Relaxed structures from a DFT study of interstitial N in HfO2 (P21/c)

They can include metastable forms and reference structures, such as a clean host or a free molecule. Learned potentials proposed many of the starting structures, and made any amorphous part.

A periodic cell (Hf24NO48, charge -3), relaxed in r2SCAN:
73
Lattice="5.9776 -5.1817 -5.2301 5.9776 5.1817 -5.2301 3.3847 0 10.4407" pbc="T T T"
O 8.435 0.888 -7.023
Hf 10.11 -0.206 -6.568
Hf 7.318 -2.873 -6.367
O 9.141 -2.01 -6.302
Hf 7.287 2.426 -6.305
O 10.996 1.384 -5.424
O 11.505 -1.305 -5.175
O 6.293 -1.311 -5.14
O 6.202 3.958 -5.136
O 8.042 -3.532 -4.534
N 9.204 -0.279 -4.538
O 7.94 1.973 -4.386
Hf 9.658 -2.276 -4.197
Hf 9.777 2.827 -4.184
Hf 4.686 2.809 -4.082
Hf 7.341 0.04 -3.847
Hf 11.904 0.227 -3.787
O 5.355 -3.813 -2.768
O 8.232 -1.646 -2.786
O 5.221 1.398 -2.662
O 10.465 1.422 -2.727
O 5.715 -1.298 -2.499
O 10.925 -1.282 -2.491
O 5.839 3.871 -2.52
O 7.712 0.867 -1.95
O 12.737 0.896 -1.85
O 7.66 -4.291 -1.824
O 2.438 0.74 -1.825
Hf 14.411 -0.218 -1.562
Hf 9.347 -0.274 -1.532
Hf 4.258 -0.176 -1.544
Hf 6.593 -2.69 -1.17
Hf 6.435 2.356 -1.157
O 3.073 -1.732 -0.855
O 8.211 3.431 -0.868
O 8.07 -1.452 -0.465
O 10.029 1.241 -0.139
O 4.906 1.257 -0.099
O 10.495 -1.274 0.122
O 5.36 -1.208 0.124
O 7.253 1.644 0.724
O 7.247 -3.487 0.784
O 12.315 1.742 0.798
Hf 8.889 2.806 1.044
Hf 8.884 -2.335 1.156
Hf 0.871 0.221 1.523
Hf 6.003 0.247 1.527
Hf 11.163 0.228 1.511
O 2.672 -0.8 1.776
O 12.867 -0.829 1.799
O 7.694 4.285 1.78
O 7.679 -0.903 1.95
O 9.55 -3.858 2.487
O 9.546 1.336 2.454
O 4.486 1.37 2.514
O 4.954 -1.294 2.738
O 10.055 -1.322 2.722
O 10.007 3.848 2.693
O 6.793 0.928 3.423
Hf 3.375 -0.197 3.672
Hf 8.497 -0.195 3.728
Hf 5.596 -2.796 4.123
Hf 5.58 2.389 4.138
O 7.309 -1.691 4.447
O 7.285 3.481 4.429
O 9.078 -3.932 5.072
O 4.009 1.271 5.1
O 9.137 1.263 5.079
O 4.499 -1.256 5.33
O 6.315 1.741 6.046
Hf 8.078 -2.346 6.324
Hf 5.152 0.207 6.726
O 6.849 -0.861 6.98

A periodic cell (Hf24NO48, charge -1), relaxed in r2SCAN:
73
Lattice="5.9776 -5.1817 -5.2301 5.9776 5.1817 -5.2301 3.3847 0 10.4407" pbc="T T T"
O 8.512 1.023 -7.139
Hf 10.181 -0.188 -6.785
O 9.489 -2.281 -6.462
Hf 7.349 -2.783 -6.289
Hf 7.278 2.372 -6.304
N 8.701 -1.223 -5.736
O 10.842 1.252 -5.338
O 6.144 -1.255 -5.06
O 11.361 -1.249 -5.106
O 6.201 3.933 -5.102
O 8.085 -3.498 -4.45
O 8.043 1.672 -4.429
Hf 9.733 -2.315 -4.205
Hf 9.742 2.794 -4.125
Hf 6.849 0.207 -3.661
Hf 11.971 0.216 -3.693
O 8.498 -0.941 -3.262
O 5.3 -3.832 -2.731
O 5.276 1.329 -2.712
O 10.393 1.328 -2.722
O 5.75 -1.331 -2.451
O 10.881 -1.324 -2.498
O 5.813 3.863 -2.519
O 7.608 -4.288 -1.812
O 2.394 0.721 -1.767
O 7.601 0.904 -1.788
O 12.714 0.873 -1.805
Hf 4.18 -0.232 -1.492
Hf 9.3 -0.23 -1.498
Hf 14.439 -0.205 -1.523
Hf 6.423 -2.803 -1.061
Hf 6.393 2.382 -1.071
O 3.023 -1.729 -0.762
O 8.128 3.472 -0.794
O 8.115 -1.698 -0.736
O 4.92 1.17 -0.067
O 9.956 1.267 -0.102
O 10.451 -1.253 0.119
O 5.338 -1.297 0.157
O 7.175 -3.47 0.822
O 7.169 1.723 0.829
O 12.277 1.72 0.758
Hf 8.886 -2.368 1.115
Hf 8.867 2.811 1.089
Hf 0.887 0.219 1.528
Hf 11.091 0.248 1.52
Hf 5.981 0.215 1.551
O 2.592 -0.882 1.825
O 7.7 -0.877 1.837
O 12.824 -0.815 1.762
O 7.706 4.317 1.819
O 9.524 -3.843 2.494
O 4.42 1.338 2.527
O 9.509 1.329 2.506
O 4.898 -1.335 2.747
O 10.024 -1.323 2.73
O 10.001 3.83 2.726
O 6.734 0.875 3.447
Hf 3.336 -0.204 3.712
Hf 8.446 -0.218 3.719
Hf 5.551 -2.809 4.138
Hf 5.548 2.378 4.142
O 7.258 -1.717 4.414
O 7.279 3.46 4.424
O 9.125 -3.91 5.103
O 3.981 1.265 5.123
O 9.099 1.261 5.12
O 4.468 -1.253 5.349
O 6.285 1.736 6.065
Hf 8.005 -2.375 6.315
Hf 8.006 2.822 6.332
Hf 5.118 0.208 6.766
O 6.838 -0.881 7.033

A periodic cell (Hf24NO48, charge +1), relaxed in r2SCAN:
73
Lattice="5.9776 -5.1817 -5.2301 5.9776 5.1817 -5.2301 3.3847 0 10.4407" pbc="T T T"
O 8.491 0.937 -7.043
Hf 10.218 -0.188 -6.784
Hf 7.256 -2.705 -6.271
O 9.052 -1.752 -6.091
O 10.837 1.301 -5.373
O 6.232 -1.255 -5.115
O 11.349 -1.208 -5.133
O 6.169 3.873 -5.117
O 8.072 1.723 -4.485
O 8.005 -3.305 -4.36
Hf 9.787 -2.356 -4.153
Hf 9.816 2.754 -4.095
Hf 6.923 0.229 -3.71
Hf 12.011 0.212 -3.712
O 8.645 -0.811 -3.449
O 5.332 -3.862 -2.754
O 5.324 1.343 -2.725
O 10.437 1.333 -2.732
O 5.862 -1.346 -2.5
O 10.914 -1.343 -2.497
O 5.791 3.854 -2.513
O 7.651 -4.332 -1.854
O 7.635 0.897 -1.825
O 12.746 0.874 -1.818
O 2.416 0.679 -1.619
Hf 9.34 -0.218 -1.527
Hf 14.443 -0.222 -1.528
Hf 4.4 -0.139 -1.533
Hf 6.486 -2.848 -1.13
Hf 6.483 2.431 -1.096
O 8.173 -1.724 -0.821
O 2.839 -1.542 -0.829
O 8.181 3.489 -0.769
N 2.595 -0.18 -0.363
O 4.95 1.33 -0.129
O 9.996 1.256 -0.12
O 10.471 -1.259 0.119
O 5.307 -1.247 0.098
O 7.198 -3.477 0.777
O 7.207 1.722 0.811
O 12.302 1.729 0.806
Hf 8.911 -2.381 1.082
Hf 8.898 2.805 1.085
Hf 1.002 0.185 1.436
Hf 6.011 0.228 1.515
Hf 11.119 0.228 1.517
O 7.707 -0.89 1.8
O 12.826 -0.847 1.794
O 7.731 4.315 1.813
O 2.608 -1 1.885
O 9.623 -3.837 2.49
O 4.432 1.328 2.47
O 9.516 1.316 2.495
O 4.956 -1.346 2.727
O 10.026 -1.308 2.726
O 10.023 3.825 2.712
O 6.725 0.863 3.426
Hf 3.382 -0.222 3.697
Hf 8.422 -0.23 3.687
Hf 5.598 -2.816 4.145
Hf 10.556 2.31 4.112
Hf 5.564 2.378 4.149
O 7.306 -1.737 4.433
O 7.271 3.451 4.426
O 9.14 -3.934 5.08
O 4.01 1.242 5.107
O 9.082 1.224 5.115
O 4.523 -1.26 5.339
O 6.289 1.714 6.11
Hf 8.047 -2.386 6.329
Hf 8.008 2.826 6.327
Hf 5.133 0.151 6.722
O 6.902 -0.854 7.068

A periodic cell (Hf24NO48, charge +3), relaxed in r2SCAN:
73
Lattice="5.9776 -5.1817 -5.2301 5.9776 5.1817 -5.2301 3.3847 0 10.4407" pbc="T T T"
O 8.484 0.918 -7.035
Hf 10.193 -0.203 -6.73
Hf 7.311 -2.808 -6.312
O 9.108 -1.862 -6.128
O 10.937 1.307 -5.329
O 11.362 -1.264 -5.113
O 6.217 -1.248 -5.068
O 6.257 3.908 -5.124
N 8.917 0.161 -4.702
O 8.243 1.248 -4.477
O 8.058 -3.407 -4.361
Hf 9.889 -2.573 -4.226
O 8.612 -0.72 -3.836
Hf 12.026 0.222 -3.713
Hf 6.499 0.183 -3.559
O 5.341 -3.861 -2.711
O 10.392 1.334 -2.734
O 5.167 1.369 -2.669
O 5.76 -1.347 -2.455
O 10.729 -1.336 -2.541
O 5.814 3.85 -2.506
O 7.612 0.859 -1.939
O 7.668 -4.335 -1.818
O 12.717 0.865 -1.821
O 2.434 0.788 -1.743
Hf 4.116 -0.265 -1.465
Hf 14.448 -0.188 -1.538
Hf 9.393 -0.138 -1.422
Hf 6.52 -2.84 -1.096
Hf 6.472 2.408 -1.099
O 8.19 -1.675 -0.882
O 8.188 3.448 -0.822
O 3.022 -1.794 -0.701
O 4.909 1.223 -0.111
O 9.995 1.269 -0.093
O 5.405 -1.235 0.129
O 10.497 -1.233 0.116
O 7.237 -3.457 0.793
O 7.221 1.708 0.755
O 12.288 1.729 0.804
Hf 8.948 -2.387 1.078
Hf 3.983 -2.294 1.127
Hf 8.905 2.828 1.07
Hf 0.916 0.192 1.542
Hf 6.116 0.211 1.545
Hf 11.127 0.219 1.549
O 2.631 -0.957 1.81
O 7.793 -0.877 1.82
O 12.857 -0.812 1.81
O 7.715 4.296 1.813
O 9.564 -3.841 2.481
O 4.506 1.284 2.491
O 9.542 1.353 2.505
O 5.001 -1.333 2.727
O 10.041 3.857 2.691
O 10.077 -1.328 2.751
O 6.811 0.897 3.427
Hf 3.394 -0.225 3.701
Hf 8.497 -0.224 3.71
Hf 10.629 2.443 4.027
Hf 5.587 2.382 4.129
Hf 5.618 -2.791 4.154
O 7.322 -1.729 4.422
O 7.288 3.496 4.422
O 9.134 -3.934 5.121
O 4.031 1.27 5.091
O 9.214 1.301 5.174
O 4.51 -1.244 5.332
O 6.322 1.742 6.032
Hf 8.025 -2.441 6.31
Hf 7.996 2.878 6.305
Hf 5.165 0.225 6.73
O 6.891 -0.869 7.051

A periodic cell (Hf24NO48, charge -2, atomic moments summing to 0.7 μB), relaxed in r2SCAN:
73
Lattice="5.9776 -5.1817 -5.2301 5.9776 5.1817 -5.2301 3.3847 0 10.4407" pbc="T T T"
O 8.511 1.001 -7.137
Hf 10.134 -0.183 -6.664
Hf 7.309 -2.865 -6.35
O 9.153 -1.998 -6.282
Hf 7.314 2.412 -6.303
O 10.959 1.351 -5.382
O 6.239 -1.311 -5.11
O 11.47 -1.283 -5.145
O 6.215 3.945 -5.118
N 8.988 -0.319 -4.873
O 8.055 -3.504 -4.507
O 7.991 1.905 -4.363
Hf 9.687 -2.261 -4.208
Hf 9.781 2.847 -4.153
Hf 4.691 2.804 -4.093
Hf 7.179 0.077 -3.779
Hf 11.975 0.223 -3.757
O 8.303 -1.463 -2.874
O 10.421 1.349 -2.768
O 5.344 -3.83 -2.747
O 5.3 1.35 -2.711
O 5.735 -1.318 -2.484
O 10.889 -1.268 -2.508
O 5.834 3.86 -2.515
O 7.71 0.879 -1.898
O 12.743 0.892 -1.851
O 7.662 -4.262 -1.82
O 2.466 0.78 -1.826
Hf 9.339 -0.276 -1.461
Hf 4.257 -0.183 -1.534
Hf 14.432 -0.227 -1.54
Hf 6.527 -2.734 -1.116
Hf 6.444 2.366 -1.142
O 3.068 -1.697 -0.805
O 8.197 3.457 -0.841
O 8.077 -1.537 -0.506
O 4.909 1.26 -0.112
O 10.024 1.258 -0.131
O 10.49 -1.272 0.13
O 5.372 -1.216 0.133
O 7.249 1.661 0.741
O 12.329 1.715 0.744
O 7.248 -3.495 0.803
Hf 8.904 2.805 1.059
Hf 8.897 -2.345 1.161
Hf 0.889 0.226 1.53
Hf 11.162 0.246 1.505
Hf 6.011 0.254 1.527
O 2.657 -0.802 1.802
O 12.858 -0.849 1.789
O 7.715 4.28 1.804
O 7.693 -0.897 1.925
O 9.557 -3.861 2.5
O 9.55 1.328 2.46
O 4.485 1.373 2.51
O 4.941 -1.315 2.737
O 10.062 -1.322 2.744
O 10.024 3.844 2.716
O 6.789 0.923 3.418
Hf 3.374 -0.19 3.688
Hf 8.487 -0.2 3.726
Hf 5.594 -2.805 4.112
Hf 5.583 2.385 4.135
O 7.29 -1.69 4.441
O 7.288 3.478 4.431
O 9.098 -3.939 5.085
O 4.018 1.275 5.109
O 9.162 1.257 5.075
O 4.504 -1.255 5.338
O 6.335 1.719 6.029
Hf 8.057 -2.362 6.322
Hf 5.16 0.208 6.734
O 6.846 -0.887 7.01

A periodic cell (Hf24NO48, atomic moments summing to 0.8 μB), relaxed in r2SCAN:
73
Lattice="5.9776 -5.1817 -5.2301 5.9776 5.1817 -5.2301 3.3847 0 10.4407" pbc="T T T"
O 8.493 0.922 -7.079
Hf 10.251 -0.144 -6.807
O 9.351 -2.178 -6.744
Hf 7.266 -2.838 -6.289
Hf 7.283 2.365 -6.298
N 8.73 -1.327 -5.835
O 10.864 1.258 -5.338
O 6.145 -1.252 -5.066
O 11.281 -1.272 -5.102
O 6.221 3.926 -5.107
O 8.08 -3.455 -4.435
O 8.034 1.693 -4.408
Hf 9.743 2.795 -4.128
Hf 9.784 -2.37 -4.038
Hf 6.84 0.212 -3.665
Hf 11.976 0.222 -3.692
O 8.544 -0.912 -3.337
O 5.312 -3.817 -2.719
O 5.279 1.342 -2.701
O 10.395 1.326 -2.725
O 5.758 -1.321 -2.456
O 10.89 -1.339 -2.468
O 5.841 3.874 -2.51
O 7.612 -4.289 -1.806
O 7.592 0.882 -1.78
O 12.698 0.851 -1.789
O 2.36 0.692 -1.725
Hf 4.171 -0.22 -1.488
Hf 9.308 -0.209 -1.496
Hf 14.428 -0.227 -1.521
Hf 6.439 -2.783 -1.064
Hf 6.395 2.378 -1.069
O 3.05 -1.77 -0.791
O 8.144 -1.707 -0.764
O 8.119 3.467 -0.789
O 4.836 1.244 -0.073
O 9.951 1.263 -0.104
O 5.34 -1.258 0.147
O 10.46 -1.25 0.129
O 7.169 -3.454 0.833
O 7.144 1.725 0.829
O 12.246 1.77 0.801
Hf 8.892 -2.37 1.113
Hf 8.87 2.8 1.099
Hf 0.905 0.221 1.525
Hf 11.107 0.237 1.514
Hf 5.991 0.204 1.552
O 12.899 -0.73 1.688
O 2.613 -0.864 1.813
O 7.711 -0.863 1.823
O 7.697 4.31 1.816
O 9.504 -3.852 2.503
O 4.421 1.344 2.54
O 9.522 1.321 2.512
O 10.03 -1.34 2.739
O 9.996 3.818 2.721
O 4.901 -1.333 2.75
O 6.719 0.851 3.46
Hf 3.329 -0.221 3.728
Hf 8.452 -0.216 3.718
Hf 5.557 -2.802 4.144
Hf 5.567 2.369 4.185
O 7.273 -1.735 4.408
O 7.298 3.425 4.418
O 9.102 -3.928 5.122
O 3.984 1.253 5.135
O 9.099 1.26 5.128
O 4.46 -1.258 5.354
O 6.279 1.756 6.101
Hf 7.999 -2.36 6.322
Hf 8.02 2.828 6.335
Hf 5.112 0.199 6.777
O 6.852 -0.844 7.028

A periodic cell (Hf24NO48, charge +2, atomic moments summing to 0.8 μB), relaxed in r2SCAN:
73
Lattice="5.9776 -5.1817 -5.2301 5.9776 5.1817 -5.2301 3.3847 0 10.4407" pbc="T T T"
O 8.494 0.951 -7.036
Hf 10.214 -0.19 -6.772
Hf 7.24 -2.656 -6.248
O 9.052 -1.767 -6.094
O 10.841 1.288 -5.352
O 6.227 -1.24 -5.118
O 11.349 -1.234 -5.129
O 6.142 3.859 -5.103
O 8.092 1.763 -4.502
O 7.985 -3.296 -4.332
Hf 9.78 -2.369 -4.144
Hf 9.836 2.76 -4.072
Hf 6.972 0.249 -3.74
Hf 12.009 0.199 -3.705
O 8.673 -0.791 -3.467
O 5.321 -3.857 -2.734
O 5.342 1.333 -2.742
O 10.439 1.333 -2.718
O 5.917 -1.359 -2.534
O 10.916 -1.344 -2.492
O 5.786 3.852 -2.505
O 7.639 -4.36 -1.833
O 7.622 0.879 -1.825
O 12.753 0.871 -1.818
Hf 4.541 -0.185 -1.612
Hf 9.342 -0.22 -1.518
Hf 14.436 -0.227 -1.523
O 2.499 0.689 -1.513
Hf 6.509 -2.871 -1.108
Hf 6.477 2.432 -1.086
O 8.186 -1.74 -0.822
O 2.853 -1.375 -0.779
O 8.19 3.462 -0.796
N 2.219 -0.179 -0.499
O 4.909 1.262 -0.137
O 9.994 1.25 -0.114
O 5.314 -1.278 0.059
O 10.475 -1.266 0.127
O 7.208 -3.486 0.791
O 7.187 1.732 0.809
O 12.3 1.731 0.807
Hf 8.919 -2.385 1.089
Hf 8.894 2.798 1.077
Hf 0.964 0.195 1.468
Hf 6.014 0.224 1.518
Hf 11.116 0.228 1.518
O 2.634 -0.943 1.839
O 7.709 -0.889 1.791
O 12.823 -0.844 1.801
O 7.75 4.317 1.811
O 9.689 -3.84 2.515
O 4.43 1.327 2.474
O 9.514 1.329 2.497
O 4.963 -1.35 2.716
O 10.019 -1.294 2.729
O 10.058 3.838 2.72
O 6.719 0.865 3.418
Hf 3.383 -0.223 3.684
Hf 8.412 -0.218 3.682
Hf 5.6 -2.824 4.146
Hf 10.552 2.31 4.104
Hf 5.557 2.381 4.147
O 7.303 -1.73 4.437
O 7.264 3.45 4.427
O 9.126 -3.926 5.091
O 4.008 1.233 5.111
O 9.101 1.229 5.102
O 4.519 -1.264 5.328
O 6.299 1.689 6.112
Hf 8.045 -2.406 6.313
Hf 7.992 2.827 6.328
Hf 5.125 0.142 6.691
O 6.911 -0.864 7.106

A periodic cell (Hf24NO48, charge +1), relaxed in r2SCAN:
73
Lattice="5.9776 -5.1817 -5.2301 5.9776 5.1817 -5.2301 3.3847 0 10.4407" pbc="T T T"
O 8.446 0.897 -7.049
Hf 10.139 -0.16 -6.785
Hf 7.299 -2.779 -6.352
Hf 7.271 2.397 -6.326
O 9.018 -1.687 -6.034
O 10.814 1.237 -5.355
O 11.338 -1.263 -5.129
O 6.219 -1.237 -5.141
O 6.199 3.944 -5.146
O 8.022 -3.417 -4.44
O 7.978 1.733 -4.381
Hf 9.717 2.785 -4.16
Hf 9.719 -2.342 -4.129
Hf 6.804 0.178 -3.765
Hf 11.971 0.225 -3.722
O 8.563 -0.798 -3.401
O 5.283 -3.813 -2.754
O 5.332 1.39 -2.761
O 10.397 1.331 -2.743
O 5.793 -1.295 -2.51
O 10.892 -1.33 -2.52
O 5.745 3.914 -2.545
O 12.749 0.899 -1.873
O 7.571 -4.346 -1.85
O 2.52 0.92 -1.834
Hf 14.443 -0.204 -1.576
O 7.528 0.871 -1.619
Hf 4.202 -0.212 -1.53
Hf 9.35 -0.215 -1.476
Hf 6.319 2.559 -1.157
Hf 6.433 -2.816 -1.121
O 8.211 -1.858 -0.924
O 2.999 -1.711 -0.825
O 8.135 3.475 -0.845
N 7.563 0.388 -0.175
O 10.051 1.323 -0.155
O 4.906 1.292 -0.143
O 5.277 -1.317 0.074
O 10.455 -1.232 0.093
O 7.388 1.584 0.636
O 7.174 -3.489 0.756
O 12.314 1.733 0.768
Hf 8.891 -2.397 1.03
Hf 9.027 2.889 1.046
Hf 5.971 0.119 1.438
Hf 0.884 0.246 1.483
Hf 11.109 0.238 1.483
O 7.668 -0.972 1.826
O 2.593 -0.851 1.759
O 12.806 -0.859 1.774
O 7.701 4.247 1.769
O 9.558 -3.838 2.441
O 4.413 1.331 2.439
O 9.545 1.376 2.443
O 4.909 -1.329 2.676
O 10.028 -1.306 2.691
O 10.061 3.881 2.688
O 6.767 0.928 3.276
Hf 3.333 -0.189 3.643
Hf 8.447 -0.199 3.636
Hf 5.604 -2.79 4.087
Hf 5.575 2.365 4.066
O 7.28 -1.666 4.417
O 7.273 3.495 4.378
O 9.117 -3.902 5.056
O 4.018 1.262 5.06
O 9.087 1.26 5.06
O 4.52 -1.212 5.295
O 6.332 1.724 5.955
Hf 8.019 -2.358 6.282
Hf 8.009 2.839 6.251
Hf 5.17 0.258 6.714
O 6.869 -0.845 7.021

A periodic cell (Hf24NO48, charge +1), relaxed in r2SCAN:
73
Lattice="5.9776 -5.1817 -5.2301 5.9776 5.1817 -5.2301 3.3847 0 10.4407" pbc="T T T"
O 8.479 0.944 -7.06
Hf 10.203 -0.188 -6.791
Hf 7.279 -2.746 -6.299
O 9.03 -1.707 -6.07
O 10.819 1.298 -5.376
O 6.217 -1.255 -5.125
O 11.347 -1.209 -5.147
O 6.153 3.867 -5.129
O 8.061 1.729 -4.495
O 8.003 -3.323 -4.376
Hf 9.774 -2.351 -4.166
Hf 9.829 2.721 -4.088
Hf 6.91 0.218 -3.72
Hf 12.012 0.201 -3.723
O 8.632 -0.815 -3.449
O 5.318 -3.852 -2.761
O 5.319 1.349 -2.744
O 10.431 1.322 -2.735
O 5.84 -1.329 -2.513
O 10.904 -1.345 -2.516
O 5.784 3.863 -2.527
O 7.632 -4.338 -1.858
O 2.501 0.867 -1.791
O 7.627 0.895 -1.837
O 12.737 0.87 -1.832
Hf 4.349 -0.1 -1.557
Hf 9.328 -0.224 -1.533
Hf 14.437 -0.219 -1.545
Hf 6.464 -2.833 -1.141
Hf 6.477 2.429 -1.113
O 8.154 -1.723 -0.833
O 2.792 -1.538 -0.803
O 8.188 3.478 -0.813
N 2.619 -0.308 -0.248
O 4.942 1.335 -0.141
O 9.988 1.254 -0.131
O 5.275 -1.254 0.077
O 10.46 -1.263 0.102
O 7.172 -3.468 0.765
O 7.205 1.723 0.788
O 12.302 1.712 0.788
Hf 8.895 -2.387 1.066
Hf 8.901 2.805 1.063
Hf 0.958 0.194 1.43
Hf 6.004 0.227 1.49
Hf 11.109 0.222 1.502
O 2.615 -0.968 1.823
O 7.693 -0.899 1.783
O 12.81 -0.862 1.789
O 7.731 4.312 1.787
O 9.571 -3.854 2.467
O 4.422 1.32 2.452
O 9.502 1.307 2.474
O 4.94 -1.355 2.714
O 10.019 -1.325 2.712
O 10.025 3.82 2.711
O 6.72 0.859 3.393
Hf 3.382 -0.204 3.687
Hf 8.416 -0.249 3.669
Hf 5.589 -2.819 4.142
Hf 10.518 2.286 4.094
Hf 5.563 2.373 4.12
O 7.289 -1.733 4.428
O 7.265 3.454 4.401
O 9.132 -3.938 5.07
O 9.063 1.216 5.099
O 3.997 1.25 5.089
O 4.514 -1.256 5.327
O 6.298 1.701 6.036
Hf 8.042 -2.378 6.317
Hf 7.994 2.826 6.308
Hf 5.133 0.184 6.722
O 6.865 -0.891 7.08

A periodic cell (Hf24NO48, atomic moments summing to 0.8 μB), relaxed in r2SCAN:
73
Lattice="5.9776 -5.1817 -5.2301 5.9776 5.1817 -5.2301 3.3847 0 10.4407" pbc="T T T"
O 8.505 0.878 -7.032
Hf 10.213 -0.228 -6.753
Hf 7.356 -2.843 -6.34
Hf 7.309 2.353 -6.281
O 9.066 -1.763 -6.05
O 10.86 1.236 -5.344
O 6.317 -1.32 -5.143
O 11.345 -1.285 -5.103
O 6.224 3.893 -5.085
O 8.084 -3.518 -4.44
O 8.05 1.674 -4.399
Hf 9.77 -2.396 -4.127
Hf 9.769 2.771 -4.117
Hf 6.841 0.175 -3.693
Hf 12.002 0.184 -3.709
O 8.574 -0.912 -3.413
O 5.353 -3.878 -2.729
O 5.297 1.326 -2.694
O 10.416 1.297 -2.725
O 5.759 -1.355 -2.482
O 10.901 -1.357 -2.501
O 5.808 3.823 -2.477
O 7.641 -4.34 -1.792
O 2.559 0.806 -1.841
O 7.602 0.835 -1.794
O 12.721 0.8 -1.827
Hf 14.454 -0.25 -1.54
Hf 9.328 -0.238 -1.527
Hf 4.272 -0.237 -1.432
Hf 6.462 -2.841 -1.08
Hf 6.46 2.36 -1.068
O 8.163 -1.749 -0.805
O 8.181 3.426 -0.797
O 3.034 -1.707 -0.718
O 4.889 1.218 -0.084
O 9.981 1.24 -0.11
O 5.377 -1.28 0.144
O 10.46 -1.252 0.096
O 12.343 1.639 0.732
O 7.187 -3.469 0.821
O 7.183 1.714 0.84
Hf 8.917 -2.387 1.092
Hf 8.919 2.779 1.101
Hf 0.928 0.168 1.543
Hf 11.134 0.2 1.52
Hf 6.032 0.192 1.564
O 2.627 -0.915 1.849
O 7.762 -0.863 1.803
O 12.879 -0.843 1.796
O 7.743 4.3 1.784
O 9.571 -3.855 2.499
O 4.449 1.311 2.512
O 9.564 1.306 2.511
O 4.945 -1.369 2.738
O 10.073 -1.354 2.713
O 10.012 3.82 2.742
O 6.745 0.812 3.482
Hf 8.486 -0.259 3.719
Hf 3.379 -0.249 3.72
Hf 5.587 -2.864 4.121
Hf 5.581 2.373 4.15
O 7.374 -1.879 4.299
O 7.323 3.414 4.398
O 9.165 -3.97 5.095
O 4.001 1.224 5.12
O 9.125 1.225 5.121
O 4.526 -1.288 5.348
O 6.201 1.897 6.091
Hf 8.122 -2.476 6.226
Hf 8.02 2.792 6.326
N 7.189 -0.474 6.369
Hf 5.151 0.213 6.724
O 6.61 -1.357 7.28

A periodic cell (Hf24NO48, charge -1), relaxed in r2SCAN:
73
Lattice="5.9776 -5.1817 -5.2301 5.9776 5.1817 -5.2301 3.3847 0 10.4407" pbc="T T T"
O 8.457 0.819 -7.037
Hf 10.186 -0.251 -6.77
Hf 7.296 -2.849 -6.359
Hf 7.283 2.342 -6.353
O 9.009 -1.771 -6.09
O 10.848 1.213 -5.375
O 6.215 -1.289 -5.151
O 11.27 -1.31 -5.13
O 6.218 3.881 -5.142
O 8.023 -3.465 -4.488
O 8.023 1.707 -4.426
Hf 9.749 -2.421 -4.18
Hf 9.76 2.77 -4.172
Hf 12.008 0.142 -3.708
Hf 6.867 0.166 -3.735
O 8.589 -0.901 -3.473
O 5.278 -3.89 -2.756
O 10.406 1.286 -2.761
O 5.295 1.302 -2.747
O 5.784 -1.389 -2.543
O 10.869 -1.38 -2.508
O 5.808 3.833 -2.518
O 7.657 -4.249 -1.959
O 7.547 0.725 -1.819
O 2.489 0.812 -1.822
O 12.728 0.864 -1.836
Hf 4.212 -0.27 -1.553
Hf 9.316 -0.267 -1.552
Hf 14.427 -0.276 -1.542
Hf 6.428 2.331 -1.153
N 8.389 3.077 -1.17
Hf 6.436 -2.86 -1.131
O 3.058 -1.801 -0.865
O 8.16 -1.781 -0.838
O 7.943 4.218 -0.295
O 4.837 1.185 -0.14
O 10.008 1.158 -0.126
O 5.365 -1.31 0.065
O 10.466 -1.316 0.097
O 7.194 -3.542 0.758
O 7.151 1.708 0.75
O 12.292 1.684 0.777
Hf 8.896 -2.428 1.048
Hf 8.871 2.786 0.964
Hf 0.895 0.203 1.473
Hf 6.005 0.175 1.471
Hf 11.111 0.179 1.496
O 7.733 -0.899 1.75
O 2.663 -0.812 1.65
O 12.836 -0.906 1.791
O 7.605 4.136 2.007
O 9.535 -3.894 2.454
O 4.46 1.309 2.454
O 9.546 1.309 2.459
O 4.967 -1.369 2.65
O 10.027 -1.376 2.686
O 10.043 3.829 2.683
O 6.756 0.844 3.373
Hf 3.373 -0.225 3.601
Hf 8.462 -0.248 3.655
Hf 5.537 -2.831 4.104
Hf 5.581 2.339 4.12
O 7.29 -1.76 4.369
O 7.258 3.449 4.478
O 9.11 -3.955 5.08
O 4.029 1.222 5.072
O 9.105 1.22 5.073
O 4.568 -1.295 5.302
O 6.324 1.672 6.018
Hf 8.024 -2.414 6.264
Hf 8.025 2.775 6.297
Hf 5.134 0.162 6.713
O 6.871 -0.898 6.987
